Relaxed structures: MnPS3

One point defect at a time was put into MnPS3: S-on-P antisite; S vacancy (site 1 of 2); Mn vacancy. The perfect cell has 30 atoms. Its lattice was held, and the atoms relaxed.

A neutral S-on-P antisite in MnPS3 (C2/m), 30-atom cell, spin-polarized, relaxed in rev-vdW-DF2 (VASP):
30
Lattice="-1.0221 -5.1979 -6.3966 -1.0221 5.1979 -6.3966 7.9697 0 -6.3968" pbc="T T T"
S 5.843 -0.079 -17.761
S 5.862 0.019 -14.454
S 2.853 1.688 -14.361
S 5.969 -3.477 -14.24
S -0.061 0.062 -14.194
P 3.897 -0.046 -13.886
Mn 6.927 1.704 -12.878
P 3.953 -0.049 -11.68
S 4.759 5.006 -11.255
S 4.969 -1.764 -11.205
S 1.959 -0.002 -11.201
S 4.936 1.672 -11.215
S 0.998 -1.669 -8.126
S 3.96 0.029 -8.068
S 0.981 1.744 -8.066
S 7.051 -1.645 -7.964
S 3.94 3.442 -7.991
P 1.974 0.026 -7.592
Mn 4.983 -1.771 -6.527
Mn 2.014 -3.393 -6.368
Mn -0.908 -1.671 -6.391
Mn 4.935 1.663 -6.343
Mn 1.938 3.408 -6.324
P 1.969 0.001 -5.363
S 0.352 -3.106 -5.018
S 3.035 -1.7 -4.886
S -0.003 0.091 -4.825
S 2.961 1.689 -4.771
S -0.101 3.284 -4.828
P 0.004 0.043 -0.879

A neutral S vacancy (site 1 of 2) in MnPS3 (C2/m), 30-atom cell, spin-polarized, relaxed in rev-vdW-DF2 (VASP):
29
Lattice="-1.0221 -5.1979 -6.3966 -1.0221 5.1979 -6.3966 7.9697 0 -6.3968" pbc="T T T"
P 6.038 -0.197 -17.88
S 5.918 -0.094 -14.468
S -0.05 -0.019 -14.316
S 5.97 3.465 -14.332
P 3.931 0.023 -13.937
Mn 6.845 1.571 -12.989
Mn 3.992 -3.495 -12.758
P 3.954 0 -11.719
S 4.967 -5.175 -11.204
S 1.873 -3.387 -11.217
S 4.937 -1.71 -11.19
S 1.958 0.012 -11.236
S -1.071 1.721 -11.183
S 4.945 1.729 -11.228
S 4.063 3.449 -8.083
S 3.969 -3.462 -8.01
S 0.955 -1.676 -8.025
S 3.937 0.036 -8.01
S 0.959 1.766 -8.002
S 7.023 1.648 -7.929
P 1.955 0.03 -7.518
Mn 2.178 3.462 -6.586
Mn 1.891 -3.407 -6.345
Mn -1.002 -1.804 -6.345
Mn 4.974 -1.653 -6.348
P 1.934 0.07 -5.307
S 2.922 -1.641 -4.782
S -0.055 0.11 -4.827
P 0.028 -0.051 -0.897

A neutral Mn vacancy in MnPS3 (C2/m), 30-atom cell, spin-polarized, relaxed in rev-vdW-DF2 (VASP):
{"group": "C2", "cell": {"a": 12.955, "b": 10.396, "c": 10.219, "beta": 119.67}, "sites": [["Mn", "2a", 0, 0.334, 0], ["Mn", "4c", 0.1595, 0.4987, 0.3352], ["Mn", "4c", 0.1659, 0.8347, 0.3327], ["P", "4c", 0.0791, 0.6676, 0.9866], ["P", "4c", 0.0915, 0.1621, 0.3554], ["P", "4c", 0.2403, 0.1703, 0.3101], ["S", "4c", 0.0023, 0.326, 0.7438], ["S", "4c", 0.0064, 0.9947, 0.266], ["S", "4c", 0.0078, 0.6683, 0.7573], ["S", "4c", 0.1593, 0.4922, 0.0808], ["S", "4c", 0.1651, 0.1792, 0.0834], ["S", "4c", 0.166, 0.5061, 0.5911], ["S", "4c", 0.1684, 0.8346, 0.5734], ["S", "4c", 0.1719, 0.8262, 0.0955], ["S", "4c", 0.1773, 0.1728, 0.5895]]}
